Relaxed structures: HfTa2Al2

The outermost plane of Al on both faces of a (100) film of HfTa2Al2 was replaced by Mg, Ga or In. The film has 15 atoms in its cell. They relaxed, at the in-plane lattice that an earlier step gave it.

A (100) film of HfTa2Al2, about 11 Å thick (on the ordered crystal's own axes), relaxed in PBEsol:
15
Lattice="7.1334 0 0 0 3.4112 0 0 0 22.615" pbc="T T F"
Al 0.783 0 6.715
Ta 5.74 1.706 6.705
Hf 3.618 0 7.765
Al 6.28 0 8.673
Ta 1.234 1.706 8.924
Ta 4.792 1.706 10.059
Al 2.666 0 10.423
Hf 0 0 11.307
Al 4.467 0 12.192
Ta 2.341 1.706 12.556
Ta 5.899 1.706 13.691
Al 0.853 0 13.942
Hf 3.515 0 14.85
Al 6.35 0 15.9
Ta 1.393 1.706 15.91

A (100) film of HfTa2Al2, about 11 Å thick (on the ordered crystal's own axes), relaxed in r2SCAN:
15
Lattice="7.1334 0 0 0 3.4112 0 0 0 22.615" pbc="T T F"
Al 0.793 0 6.703
Ta 5.77 1.706 6.66
Hf 3.628 0 7.73
Al 6.279 0 8.652
Ta 1.231 1.706 8.909
Ta 4.796 1.706 10.057
Al 2.671 0 10.415
Hf 0 0 11.307
Al 4.462 0 12.2
Ta 2.337 1.706 12.558
Ta 5.903 1.706 13.706
Al 0.854 0 13.963
Hf 3.506 0 14.885
Al 6.341 0 15.912
Ta 1.364 1.706 15.955

A (100) film of HfTa2Al2, about 11 Å thick (on the ordered crystal's own axes), with Mg for the outermost Al, relaxed in PBEsol:
15
Lattice="7.1334 0 0 0 3.4112 0 0 0 22.2061" pbc="T T F"
Mg 0.824 0 6.201
Ta 5.503 1.706 6.451
Hf 3.577 0 7.646
Al 6.296 0 8.385
Ta 1.229 1.706 8.764
Ta 4.798 1.706 9.848
Al 2.662 0 10.248
Hf 0 0 11.103
Al 4.472 0 11.958
Ta 2.336 1.706 12.358
Ta 5.905 1.706 13.442
Al 0.837 0 13.821
Hf 3.556 0 14.56
Ta 1.63 1.706 15.755
Mg 6.309 0 16.005

A (100) film of HfTa2Al2, about 11 Å thick (on the ordered crystal's own axes), with Mg for the outermost Al, relaxed in r2SCAN:
15
Lattice="7.1334 0 0 0 3.4112 0 0 0 22.2061" pbc="T T F"
Mg 0.847 0 6.179
Ta 5.539 1.706 6.391
Hf 3.593 0 7.621
Al 6.3 0 8.357
Ta 1.227 1.706 8.745
Ta 4.805 1.706 9.846
Al 2.667 0 10.241
Hf 0 0 11.103
Al 4.466 0 11.966
Ta 2.328 1.706 12.36
Ta 5.906 1.706 13.461
Al 0.833 0 13.849
Hf 3.54 0 14.586
Ta 1.594 1.706 15.815
Mg 6.286 0 16.027

A (100) film of HfTa2Al2, about 11 Å thick (on the ordered crystal's own axes), with Ga for the outermost Al, relaxed in PBEsol:
15
Lattice="7.1334 0 0 0 3.4112 0 0 0 22.2061" pbc="T T F"
Ta 5.784 1.706 6.522
Ga 0.789 0 6.558
Hf 3.61 0 7.53
Al 6.267 0 8.486
Ta 1.224 1.706 8.737
Ta 4.787 1.706 9.857
Al 2.67 0 10.211
Hf 0 0 11.103
Al 4.463 0 11.995
Ta 2.347 1.706 12.349
Ta 5.909 1.706 13.469
Al 0.867 0 13.72
Hf 3.523 0 14.676
Ga 6.345 0 15.649
Ta 1.349 1.706 15.684

A (100) film of HfTa2Al2, about 11 Å thick (on the ordered crystal's own axes), with Ga for the outermost Al, relaxed in r2SCAN:
15
Lattice="7.1334 0 0 0 3.4112 0 0 0 22.2061" pbc="T T F"
Ga 0.805 0 6.543
Ta 5.814 1.706 6.481
Hf 3.619 0 7.493
Al 6.268 0 8.464
Ta 1.221 1.706 8.726
Ta 4.792 1.706 9.854
Al 2.676 0 10.204
Hf 0 0 11.103
Al 4.458 0 12.002
Ta 2.341 1.706 12.352
Ta 5.913 1.706 13.481
Al 0.866 0 13.742
Hf 3.514 0 14.713
Ga 6.328 0 15.663
Ta 1.319 1.706 15.725

A (100) film of HfTa2Al2, about 11 Å thick (on the ordered crystal's own axes), with In for the outermost Al, relaxed in PBEsol:
15
Lattice="7.1334 0 0 0 3.4112 0 0 0 22.2061" pbc="T T F"
In 0.85 0 6.223
Ta 5.622 1.706 6.508
Hf 3.583 0 7.58
Al 6.281 0 8.44
Ta 1.215 1.706 8.781
Ta 4.791 1.706 9.848
Al 2.668 0 10.231
Hf 0 0 11.103
Al 4.466 0 11.976
Ta 2.342 1.706 12.358
Ta 5.918 1.706 13.425
Al 0.852 0 13.766
Hf 3.551 0 14.626
Ta 1.511 1.706 15.698
In 6.283 0 15.983

A (100) film of HfTa2Al2, about 11 Å thick (on the ordered crystal's own axes), with In for the outermost Al, relaxed in r2SCAN:
15
Lattice="7.1334 0 0 0 3.4112 0 0 0 22.2061" pbc="T T F"
In 0.879 0 6.193
Ta 5.664 1.706 6.459
Hf 3.603 0 7.547
Al 6.284 0 8.416
Ta 1.21 1.706 8.761
Ta 4.799 1.706 9.848
Al 2.674 0 10.22
Hf 0 0 11.103
Al 4.459 0 11.987
Ta 2.335 1.706 12.358
Ta 5.923 1.706 13.445
Al 0.849 0 13.79
Hf 3.531 0 14.659
Ta 1.47 1.706 15.747
In 6.255 0 16.013
